Computed properties of HfZr2S3Se3 (Cm)

This crystal was built from HfSSe (Cm; itself made from HfS2 by substitution) by replacing 66.7% of the Hf by Zr in an ordered pattern.

Structure relaxed by HSE06+D3 in the program VASP. Relaxed separately: r2SCAN+D3(BJ) (VASP) and rev-vdW-DF2 (VASP).

Computing times, on virtual CPUs of a shared Intel Xeon server
Method | k-points | One run
HSE06+D3 (VASP) | 4×4×2 | 6.9 min on 16 CPUs
rev-vdW-DF2 (VASP) | 7×7×3 | 3.1 min on 2 CPUs
r2SCAN+D3(BJ) (VASP) | 7×7×3 | 4.7 min on 2 CPUs
One run is the wall time to compute the 9-atom cell from scratch, at fixed geometry with those k-points, plus any analysis of its bands, orbitals and charges, which differs between methods. Semilocal runs correct the energies, forces and stresses of HSE06+D3 (VASP) for a coarse k-mesh, and a single run's time leaves them out.

The formation energy's elemental references include the S8 molecule. HSE06+D3 (VASP): In tests on layered crystals, this functional mostly had a layer's own lattice within 1%, but put the layers 2 to 3% too far apart. The HSE06+D3 k-mesh is coarse, which can put its gap about 0.05 eV off.

The crystal is monoclinic (Cm). Its primitive cell in JSON:
{"lattice_angstrom": [[0.0, -3.7003, 0.0], [-6.9579, 1.8502, 0.046], [2.5662, 0.0, -8.6017]], "species": ["S", "S", "S", "Se", "Se", "Se", "Zr", "Zr", "Hf"], "fractional": [[0.1444, 0.2889, 0.518], [0.8116, 0.6231, 0.8525], [0.1869, 0.3738, 0.1523], [0.5308, 0.0616, 0.8061], [0.4686, 0.9372, 0.1969], [0.8619, 0.7237, 0.4704], [0.0002, 0.0004, 0.0012], [0.3299, 0.6598, 0.6684], [0.6657, 0.3315, 0.3344]]}

Band gap (eV): HSE06+D3 gives 1.28, r2SCAN+D3(BJ) gives 0.86, rev-vdW-DF2 gives 0.41
Formation energy (eV/atom): r2SCAN+D3(BJ) gives −1.722, rev-vdW-DF2 gives −1.537
Volume per atom (Å³): HSE06+D3 gives 24.56, r2SCAN+D3(BJ) gives 24.05, rev-vdW-DF2 gives 23.74
Harmonic-mean hole mass (m_e): r2SCAN+D3(BJ) gives 0.30, rev-vdW-DF2 gives 0.27

In HSE06+D3 the gap is indirect; the valence edge is mainly Se p.